Crystal record: Cd6Zn4S6TeSe3 (P1)

Cd6Zn4S6TeSe3 was derived from Cd3Zn2S3Se2 (Cm; itself made from CdS by substitution) by replacing 25% of the Se by Te in an ordered pattern.

How was it computed?
PBEsol: plane-wave DFT (VASP), gave the structure
HSEsol: hybrid DFT (VASP), at the PBEsol geometry

Computing times, on virtual CPUs of a shared server
Method | k-points | One run
PBEsol (VASP) | 3×3×2 | 6.5 min on 2 CPUs
HSEsol (VASP) | 2×2×1 | 6.7 min on 6 CPUs
One run is the wall time to compute the 20-atom cell from scratch, at fixed geometry with those k-points, plus any analysis of its bands, orbitals and charges, which differs between methods.

Spin-orbit coupling is left out of the properties listed below, though the crystal holds Te. The formation energy's elemental references include the S8 molecule.

Where are the atoms?
The crystal is triclinic (P1). Its primitive cell in POSCAR format:
Cd6Zn4S6TeSe3
1.0
-3.2381 -2.0432 -5.8816
-0.0006 -8.1676 -0.0015
-6.817 2.0425 5.8859
S Zn Te Se Cd
6 4 1 3 6
Direct
0.761 0.007 0.7737
0.7623 0.4998 0.7766
0.3371 0.9103 0.9676
0.3372 0.4055 0.9705
0.9372 0.295 0.1251
0.9322 0.799 0.12
0.9991 0.4995 0.0049
0.0003 0.0023 0.0019
0.6109 0.3825 0.1799
0.6082 0.9025 0.1777
0.5673 0.6926 0.3356
0.5665 0.191 0.3308
0.1544 0.1012 0.5499
0.1634 0.5957 0.5562
0.1703 0.8 0.3768
0.1905 0.2974 0.375
0.8044 0.7042 0.6264
0.791 0.206 0.6099
0.4006 0.1045 0.8162
0.4061 0.604 0.8253

What is known of its stability?
At 0 K, the machine-learned potential PET-OMAD-S finds no imaginary vibration in a supercell of 80 atoms.

What does the calculation predict?
Method | Band gap (eV) | Formation energy (eV/atom) | Volume per atom (Å³)
PBEsol | 0.91 | −0.616 | 24.16
HSEsol | 1.93 | n/a | n/a

In PBEsol the gap is direct in this ordered cell; the valence edge is mainly Se p and S p.